Crystal record: Hf5ZrN4O6 (Cm)

The starting structure is that of Hf3N2O3 (Cmcm), with 1/6 of the Hf replaced by Zr in one ordered arrangement.

How was it computed?
r2SCAN: meta-GGA DFT (our DFT code), gave the structure
PBEsol: plane-wave DFT (our DFT code), relaxed for itself
MACE-MPA-0: machine-learned potential, relaxed for itself

Computing times, on virtual CPUs of a shared AMD EPYC server
Method | k-points | One run
r2SCAN (our DFT code) | 7×7×3 | 3.7 min on 1 CPU
r2SCAN (VASP) | 7×7×3 | not given
PBEsol (our DFT code) | 7×7×3 | 75 s on 2 CPUs
r2SCAN (our DFT code, second run) | 7×7×3 | 2.6 min on 1 CPU
r2SCAN-L (VASP) | 7×7×3 | not given
DSH (our DFT code) | 4×4×2 | 2.1 min on 2 CPUs
HSE06 (our DFT code) | 4×4×2 | 2 min on 2 CPUs
DSH (VASP) | 4×4×2 | not given
HSE06 (VASP) | 4×4×2 | not given
MACE-MPA-0 | n/a | under 1 s on 1 CPU
One run is the wall time to compute the 16-atom cell from scratch, at fixed geometry with those k-points, plus any analysis of its bands, orbitals and charges, which differs between methods. One run of DSH (our DFT code) leaves out the run for its permittivity. One run of DSH (VASP) leaves out the run for its permittivity. Semilocal runs correct the energies, forces and stresses of HSE06 (our DFT code) and HSE06 (VASP) for a coarse k-mesh, and a single run's time leaves them out.

Where are the atoms?
data_Hf5ZrN4O6
_symmetry_space_group_name_H-M 'Cm'
_symmetry_Int_Tables_number 8
_cell_length_a 10.54
_cell_length_b 4.032
_cell_length_c 10.552
_cell_angle_alpha 90
_cell_angle_beta 90.15
_cell_angle_gamma 90
loop_
_atom_site_label
_atom_site_fract_x
_atom_site_fract_y
_atom_site_fract_z
N1 0.6994 0 0.0789
N2 0.6997 0 0.42
N3 0.3003 0 0.9217
N4 0.2994 0 0.5799
O1 0.7503 0 0.7518
O2 0.9574 0 0.3825
O3 0.9566 0 0.1156
O4 0.2487 0 0.2497
O5 0.0452 0 0.615
O6 0.043 0 0.8839
Zr1 0.8566 0 0.5578
Hf1 0.8089 0 0.2496
Hf2 0.8558 0 0.9432
Hf3 0.1911 0 0.7509
Hf4 0.1439 0 0.4421
Hf5 0.1437 0 0.0572

Zr has 3 N at 2.12 to 2.20 and 3 O at 2.08 to 2.34 Å.

What does the calculation predict?
Property | r2SCAN | PBEsol | MACE-MPA-0
Formation energy (eV/atom) | −2.953 | −2.751 | −2.852
Bulk modulus (GPa) | n/a | 189 | 180
Shear modulus (GPa) | n/a | 77 | 82

What is known of its stability?
At 0 K, PBEsol finds no imaginary vibration at the zone centre.